Crystal record: In3Ga3Al4Sb10 (Pm)

In3Ga3Al4Sb10 was derived from Ga3Al2Sb5 (R3m; itself made from GaSb by substitution) by replacing 50% of the Ga by In in an ordered pattern.

How was it computed?
The geometry is from PBEsol (VASP, 450 eV cutoff) under symmetry constraints. Single-point runs followed with the hybrid HSE06 (VASP). Values from the machine-learned potential PET-OMAD-S follow a separate relaxation.

Computing times, on virtual CPUs of a shared server
Method | k-points | One run
PBEsol (VASP) | 5×3×1 | 4.9 min on 4 CPUs
r2SCAN+D3(BJ) (VASP) | 5×3×1 | 15 min on 8 CPUs
HSE06 (VASP) | 3×2×1 | 14 min on 8 CPUs
PET-OMAD-S | n/a | under 1 s on 1 CPU
One run is the wall time to compute the 20-atom cell from scratch, at fixed geometry with those k-points, plus any analysis of its bands, orbitals and charges, which differs between methods.

Where are the atoms?
The crystal is monoclinic (Pm). Its primitive cell in POSCAR format:
In3Ga3Al4Sb10
1.0
-2.2189 3.8433 0
6.6291 3.8273 0.0008
-2.2113 -1.2767 -18.0064
Al In Ga Sb
4 3 3 10
Direct
0.5 0.3017 0.4014
0 0.7969 0.4034
0 0.2027 0.5967
0.5 0.6983 0.5996
0.5 0.4997 0.9998
0.5 0.9015 0.2033
0.5 0.0987 0.7964
0 0 0.0003
0 0.3962 0.2025
0 0.603 0.7975
0.5 0.8617 0.0483
0 0.3393 0.055
0.5 0.2629 0.2538
0 0.7362 0.2553
0 0.1493 0.4476
0.5 0.6484 0.4517
0 0.5519 0.6492
0.5 0.0482 0.6408
0.5 0.461 0.8444
0 0.9421 0.8529

What does the calculation predict?
Band gap (eV): PBEsol gives 0.21, HSE06 gives 1.03
Formation energy (eV/atom): PBEsol gives −0.086, PET-OMAD-S gives −0.097
Volume per atom (Å³): PBEsol gives 30.58, PET-OMAD-S gives 30.49
Bulk modulus (GPa): PET-OMAD-S gives 47

The PBEsol gap is so narrow that the bands may be crossed or inverted.

What is known of its stability?
At 0 K, PET-OMAD-S finds no imaginary vibration in a supercell of 40 atoms. Its PBEsol energy of mixing from Ga3Al2Sb5 and In3Al2Sb5 in the Cm structure is +3 meV/atom.